Relaxed structures: SiO2

One point defect at a time was put into SiO2: O vacancy (site 1 of 2); O vacancy (site 2 of 2); Si vacancy. The perfect cell has 36 atoms. Its lattice was held, and the atoms relaxed.

A neutral O vacancy (site 2 of 2) in SiO2 (P6322), 36-atom cell, relaxed in PBE (VASP):
{"group": "P321", "cell": {"a": 8.857, "c": 8.629}, "sites": [["O", "2d", "1/3", "2/3", 0.5032], ["O", "3e", 0, 0.2981, 0], ["O", "6g", 0.0447, 0.1899, 0.7174], ["O", "6g", 0.1443, 0.5204, 0.7606], ["O", "6g", 0.1914, 0.4759, 0.2462], ["Si", "2c", 0, 0, 0.3544], ["Si", "2d", "1/3", "2/3", 0.3132], ["Si", "2d", "1/3", "2/3", 0.693], ["Si", "6g", 0.0004, 0.3232, 0.1889]]}
